Relaxed structures: ScGaAl2N4

In ScGaAl2N4, every N atom was replaced by P or As. Each began in the structure of ScGaAl2N4, and the atoms and the lattice relaxed within its symmetry.

ScGaAl2N4 (C2/m), relaxed in r2SCAN (VASP):
{"group": "C2/m", "cell": {"a": 9.914, "b": 2.984, "c": 5.141, "beta": 99.84}, "sites": [["Al", "4i", 0.2477, 0.5, 0.2462], ["Ga", "2a", 0, 0, 0], ["N", "4i", 0.1323, 0.5, 0.8873], ["N", "4i", 0.1358, 0, 0.3728], ["Sc", "2d", 0, 0.5, 0.5]]}

ScGaAl2P4 (C2/m), relaxed in r2SCAN (VASP):
{"group": "C2/m", "cell": {"a": 12.057, "b": 3.615, "c": 6.343, "beta": 99.46}, "sites": [["Al", "4i", 0.2488, 0.5, 0.2495], ["Ga", "2a", 0, 0, 0], ["P", "4i", 0.1288, 0.5, 0.8896], ["P", "4i", 0.1348, 0, 0.3763], ["Sc", "2d", 0, 0.5, 0.5]]}

ScGaAl2P4 (C2/m), relaxed in PBEsol (VASP):
{"group": "C2/m", "cell": {"a": 11.992, "b": 3.593, "c": 6.318, "beta": 99.54}, "sites": [["Al", "4i", 0.25, 0.5, 0.2499], ["Ga", "2a", 0, 0, 0], ["P", "4i", 0.1284, 0.5, 0.8886], ["P", "4i", 0.1338, 0, 0.3754], ["Sc", "2d", 0, 0.5, 0.5]]}

ScGaAl2As4 (C2/m), relaxed in r2SCAN (VASP):
{"group": "C2/m", "cell": {"a": 12.536, "b": 3.751, "c": 6.59, "beta": 99.36}, "sites": [["Al", "4i", 0.2477, 0.5, 0.2494], ["As", "4i", 0.1288, 0.5, 0.8871], ["As", "4i", 0.1338, 0, 0.3777], ["Ga", "2a", 0, 0, 0], ["Sc", "2d", 0, 0.5, 0.5]]}

ScGaAl2As4 (C2/m), relaxed in PBEsol (VASP):
{"group": "C2/m", "cell": {"a": 12.484, "b": 3.732, "c": 6.57, "beta": 99.46}, "sites": [["Al", "4i", 0.2488, 0.5, 0.2488], ["As", "4i", 0.1284, 0.5, 0.8853], ["As", "4i", 0.1329, 0, 0.3766], ["Ga", "2a", 0, 0, 0], ["Sc", "2d", 0, 0.5, 0.5]]}
